Relaxed structures: InGaPSb

In InGaPSb, one Sb atom in 8 was replaced by Si, As or Sn. All runs used one cell of 32 atoms, in which the atoms and the lattice relaxed.

Si substituting for Sb in InGaPSb (Pmm2), 1 in 8, relaxed in PBE (VASP):
{"group": "Fmm2", "cell": {"a": 16.642, "b": 17.196, "c": 12.333}, "sites": [["Ga", "8c", 0, 0.1157, 0.3737], ["Ga", "8c", 0, 0.1258, 0.8622], ["Ga", "16e", 0.2491, 0.1243, 0.8619], ["In", "8d", 0.1144, 0, 0.6304], ["In", "8d", 0.1259, 0, 0.1423], ["In", "16e", 0.124, 0.249, 0.1417], ["P", "16e", 0.1241, 0.1244, 0.2608], ["P", "16e", 0.1242, 0.1237, 0.7551], ["Sb", "4a", 0, 0, 0.9886], ["Sb", "8b", 0.25, 0.25, 0.4884], ["Sb", "8c", 0, 0.2482, 0.4872], ["Sb", "8d", 0.2488, 0, 0.4892], ["Si", "4a", 0, 0, 0.4863]]}

As substituting for Sb in InGaPSb (Pmm2), 1 in 8, relaxed in PBE (VASP):
{"group": "Fmm2", "cell": {"a": 16.927, "b": 17.167, "c": 12.205}, "sites": [["As", "4a", 0, 0, 0.4892], ["Ga", "8c", 0, 0.1192, 0.3701], ["Ga", "8c", 0, 0.1255, 0.8621], ["Ga", "16e", 0.2492, 0.1245, 0.8622], ["In", "8d", 0.1197, 0, 0.6313], ["In", "8d", 0.1255, 0, 0.1393], ["In", "16e", 0.1243, 0.2489, 0.14], ["P", "16e", 0.1239, 0.1242, 0.7559], ["P", "16e", 0.1243, 0.1238, 0.261], ["Sb", "4a", 0, 0, 0.9899], ["Sb", "8b", 0.25, 0.25, 0.49], ["Sb", "8c", 0, 0.2488, 0.4897], ["Sb", "8d", 0.2493, 0, 0.4898]]}

Sn substituting for Sb in InGaPSb (Pmm2), 1 in 8, spin-polarized, relaxed in PBE (VASP):
{"group": "Fmm2", "cell": {"a": 16.703, "b": 17.31, "c": 12.426}, "sites": [["Ga", "8c", 0, 0.124, 0.3629], ["Ga", "8c", 0, 0.1257, 0.8654], ["Ga", "16e", 0.2493, 0.1252, 0.3631], ["In", "8d", 0.1189, 0, 0.6434], ["In", "8d", 0.1269, 0, 0.1402], ["In", "16e", 0.1251, 0.2492, 0.6393], ["P", "16e", 0.1251, 0.1252, 0.7595], ["P", "16e", 0.1254, 0.126, 0.2561], ["Sb", "4a", 0, 0, 0.9893], ["Sb", "8b", 0.25, 0.25, 0.4883], ["Sb", "8c", 0, 0.2491, 0.4884], ["Sb", "8d", 0.2459, 0, 0.4888], ["Sn", "4a", 0, 0, 0.4834]]}
